Trigonal SnHg2SeTe2 from first principles

SnHg2SeTe2 was built from SnGe2SeTe2 (P-3m1; itself made from Ge3SeTe2 by substitution) by replacing Ge by Hg.

Structure relaxed by r2SCAN in the program VASP. Relaxed separately: PBEsol (GPAW), the machine-learned potential PET-OMat-S and LDA (VASP).

Computing times, on virtual CPUs of a shared AMD EPYC server
Method | k-points | One run
r2SCAN (VASP) | 11×11×4 | not given
r2SCAN (GPAW) | 11×11×4 | 2.6 min on 8 CPUs
PBEsol (GPAW) | 11×11×4 | 2.9 min on 2 CPUs
LDA (VASP) | 11×11×4 | not given
TPSS (VASP) | 11×11×4 | not given
HSE06 (VASP) | 6×6×2 | not given
PET-OMat-S | n/a | under 1 s on 1 CPU
One run is the wall time to compute the 6-atom cell from scratch, at fixed geometry with those k-points, plus any analysis of its bands, orbitals and charges, which differs between methods.

A machine-learned potential finds that this structure, once disturbed, distorts and gains at least 55 meV per atom. The density of states is a broadened average over interpolated bands, and can be 20% or more from the value at the Fermi level itself.

The crystal is trigonal (P-3m1). Its primitive cell in JSON:
{"lattice_angstrom": [[4.2832, 0.0, 0.0], [-2.1416, 3.7094, 0.0], [0.0, 0.0, 10.4687]], "species": ["Hg", "Hg", "Se", "Sn", "Te", "Te"], "fractional": [[0.3333, 0.6667, 0.1458], [0.6667, 0.3333, 0.8542], [0.0, 0.0, 0.0], [0.0, 0.0, 0.5], [0.3333, 0.6667, 0.673], [0.6667, 0.3333, 0.327]]}

Property | Method and value
Formation energy (eV/atom) | r2SCAN gives −0.157, PBEsol gives −0.182, PET-OMat-S gives −0.116, LDA gives −0.177
Volume per atom (Å³) | r2SCAN gives 27.72, PBEsol gives 26.62, PET-OMat-S gives 28.70, LDA gives 26.04
Bulk modulus (GPa) | PET-OMat-S gives 43
Density of states at E_F (states/eV per atom) | r2SCAN gives 0.27, PBEsol gives 0.26, LDA gives 0.27

It has no band gap in r2SCAN.

At 0 K, PET-OMat-S finds it unstable, with imaginary vibration at the zone centre (down to 41i cm⁻¹).